Computed properties of BaPbHgO2Br2 (Cm)

The starting structure is a calculated one from the Open Quantum Materials Database.

How was it computed?
We optimised the atoms and lattice with plane-wave HSE06 in our DFT code, keeping the symmetry. For comparison we relaxed it with r2SCAN (our DFT code) and the machine-learned potential MACE-MPA-0+D3(BJ).

Computing times, on virtual CPUs of a shared AMD EPYC server
Method | k-points | One run
HSE06 (our DFT code) | 6×6×4 | 2 min on 2 CPUs
HSE06 (VASP) | 4×4×2 | not given
r2SCAN (our DFT code) | 6×6×4 | 98 s on 1 CPU
MS-PBEl (VASP) | 6×6×4 | not given
r2SCAN+rVV10 (our DFT code) | 6×6×4 | 52 s on 1 CPU
HISS+SOC (our DFT code) | 4×4×2 | 6.8 min on 2 CPUs
MACE-MPA-0+D3(BJ) | n/a | under 1 s on 1 CPU
One run is the wall time to compute the 7-atom cell from scratch, at fixed geometry with those k-points, plus any analysis of its bands, orbitals and charges, which differs between methods. Semilocal runs correct the energies, forces and stresses of HSE06 (VASP) and HISS+SOC (our DFT code) for a coarse k-mesh, and a single run's time leaves them out.

Spin-orbit coupling is left out of the properties listed below, though the crystal holds Hg and Pb. The formation energy's elemental references include the Br2 molecule.

Where are the atoms?
The crystal is monoclinic (Cm). Its primitive cell in fractional coordinates:
a, b, c = 6.371, 6.371, 8.427 Å; α, β, γ = 120°, 120°, 38.12°
O 0.3632 0.3632 0.7901
O 0.992 0.992 0.6686
Br 0.6071 0.6071 0.3743
Br 0.7454 0.7454 0.0665
Ba 0.9982 0.9982 0.9936
Hg 0.1765 0.1765 0.7261
Pb 0.3774 0.3774 0.5316

Ba has 5 Br at 3.41 to 3.45 and 3 O at 2.64 to 2.70 Å; Hg has 4 Br at 3.27 to 3.35 and 2 O at 2.01 to 2.02 Å; Pb has 3 Br at 3.48 to 3.65 and 3 O at 2.27 to 2.42 Å.

What does the calculation predict?
Property | HSE06 | r2SCAN | MACE-MPA-0+D3(BJ)
Band gap (eV) | 3.90 | 3.15 | n/a
Formation energy (eV/atom) | −1.528 | −1.683 | −1.681
Volume per atom (Å³) | 25.59 | 25.26 | 25.23
Bulk modulus (GPa) | n/a | n/a | 35
Harmonic-mean electron mass (m_e) | n/a | 0.794 | n/a
Shear modulus (GPa) | n/a | n/a | 14

In HSE06 the gap is nearly direct.

What is known of its stability?
At 0 K, PBEsol in our DFT code finds no imaginary vibration at the zone centre.